Crystal record: SrPtAs2 (P2/m)

The starting structure is a calculated one from the Alexandria database (agm003169880).

Method
We optimised the atoms and lattice with plane-wave PBEsol in our DFT code, keeping the symmetry. For comparison we relaxed it with the hybrid HSE06 (our DFT code), the machine-learned potential PET-OMAD-S and r2SCAN (our DFT code).

Computing times, on virtual CPUs of a shared AMD EPYC server
Method | k-points | One run
PBEsol (our DFT code) | 7×9×7 | 51 s on 1 CPU
r2SCAN (our DFT code) | 7×9×7 | 43 s on 1 CPU
OFR2 (VASP) | 7×9×7 | not given
HSE06 (our DFT code) | 6×7×6 | 64 s on 2 CPUs
HISS (our DFT code) | 6×7×6 | 90 s on 2 CPUs
RPA@r2SCAN (VASP) | n/a | not given
PET-OMAD-S | n/a | under 1 s on 1 CPU
One run is the wall time to compute the 4-atom cell from scratch, at fixed geometry with those k-points, plus any analysis of its bands, orbitals and charges, which differs between methods. The RPA's time for a cell covers about twenty starts of its program, on the primitive cell and several k-meshes, which count as one run.

HSE06 tends to make a metal's bands too wide and its moments too large, so a GGA is often nearer to measurement. The density of states is a broadened average over interpolated bands, and can be 20% or more from the value at the Fermi level itself.

Structure
The crystal is monoclinic (P2/m). Its primitive cell in POSCAR format:
SrPtAs2
1.0
4.7363 0 0.0018
0 4.0312 0
-0.9021 0 4.793
As Sr Pt
2 1 1
Direct
0.2548 0.5 0.642
0.7452 0.5 0.358
0 0 0
0.5 0 0.5

Properties
Property | Method and value
Formation energy (eV/atom) | PBEsol gives −0.809, HSE06 gives −0.959, PET-OMAD-S gives −0.795, r2SCAN gives −0.947
Volume per atom (Å³) | PBEsol gives 22.88, HSE06 gives 23.65, PET-OMAD-S gives 23.14, r2SCAN gives 23.64
Bulk modulus (GPa) | PBEsol gives 65, HSE06 gives 63, PET-OMAD-S gives 62, r2SCAN gives 65
Density of states at E_F (states/eV per atom) | PBEsol gives 0.12, HSE06 gives 0.08, r2SCAN gives 0.10
Shear modulus (GPa) | PBEsol gives 30, HSE06 gives 32, PET-OMAD-S gives 27, r2SCAN gives 31
Debye temperature from elasticity (K) | PBEsol gives 230, HSE06 gives 237, PET-OMAD-S gives 217, r2SCAN gives 233
Highest phonon at Γ (cm⁻¹) | PBEsol gives 236, HSE06 gives 235, PET-OMAD-S gives 233, r2SCAN gives 230

It has no band gap in PBEsol. It has none in HSE06 or HISS either.

Stability
At 0 K, PBEsol finds no imaginary vibration at the zone centre, though PET-OMAD-S finds a vibration that is very soft or unstable. The RPA's numerical error is about 5 meV per atom in a crystal with a clear gap and 15 in one without, or at times three times that, so it doesn't resolve smaller differences. In RPA@r2SCAN (VASP), at the PBEsol geometry and so with some strain energy, this crystal's formation energy from the elements is −0.876 eV/atom.